CaRhSn5 (P4/mmm)

CaRhSn5 was derived from CaRhAl5 (P4/mmm) by replacing Al by Sn.

How was it computed?
Our DFT code relaxed the cell in PBEsol, with our DFT code's soft PAW datasets, plane waves to 420 eV, Gaussian smearing of 0.1 eV. A copy was also relaxed with the hybrid HSE06 (our DFT code).

Computing times, on virtual CPUs of a shared AMD EPYC server
Method | k-points | One run
PBEsol (our DFT code) | 8×8×5 | 34 s on 1 CPU
r2SCAN (our DFT code) | 8×8×5 | 56 s on 1 CPU
OFR2 (VASP) | 8×8×5 | not given
HSE06 (our DFT code) | 7×7×4 | 40 s on 4 CPUs
PBEsol+DMFT (w2dynamics) | 8×8×4 | not given
One run is the wall time to compute the 7-atom cell from scratch, at fixed geometry with those k-points, plus any analysis of its bands, orbitals and charges, which differs between methods. DMFT's k-points and times are for primitive cells, which can have fewer atoms, and one run covers its bands and all the iterations of its loop.

The resistivity is only the part that phonons cause in a perfect, ordered crystal, by the Boltzmann equation with harmonic phonons and no thermal expansion. In tests, half of 74 compounds measured 1.1 to 2 times r2SCAN's value, or 1.2 to 2.1 times PBEsol's, in part from their defects. A quarter measured more, carbides often several times as much, and a few about a third less than was computed. The mean over directions is the inverse of the mean conductivity, and is near a polycrystal's value. HSE06 tends to make a metal's bands too wide and its moments too large, so a GGA is often nearer to measurement.

What does the calculation predict?
Property | PBEsol | HSE06
Formation energy (eV/atom) | −0.423 | −0.381
Volume per atom (Å³) | 23.68 | 24.17
Resistivity from phonons at 300 K (mean over directions), in μΩ cm | 34.4 | n/a
Bulk modulus (GPa) | 68 | 67

It has no band gap in PBEsol. It has none in HSE06 either. Dynamical mean-field theory (PBEsol+DMFT in w2dynamics; U = 4.5 eV and J = 0.67 eV on Rh d) describes the paramagnet at 600 K. Such results depend on U and J. The paramagnet is a Fermi liquid. It has a mass enhancement of 1.0 and no large unscreened d moment.

What is known of its stability?
At 0 K, PBEsol finds no imaginary vibration in a supercell of 126 atoms, though r2SCAN in our DFT code finds an imaginary vibration in a supercell of 126 atoms, which may only come from too few k-points.

Where are the atoms?
The crystal is tetragonal (P4/mmm). Its primitive cell in JSON:
{"lattice_angstrom": [[4.6432, 0.0, 0.0], [0.0, 4.6432, 0.0], [0.0, 0.0, 7.6871]], "species": ["Sn", "Sn", "Sn", "Sn", "Sn", "Ca", "Rh"], "fractional": [[0.5, 0.5, 0.0], [0.0, 0.5, 0.3037], [0.0, 0.5, 0.6963], [0.5, 0.0, 0.3037], [0.5, 0.0, 0.6963], [0.0, 0.0, 0.0], [0.0, 0.0, 0.5]]}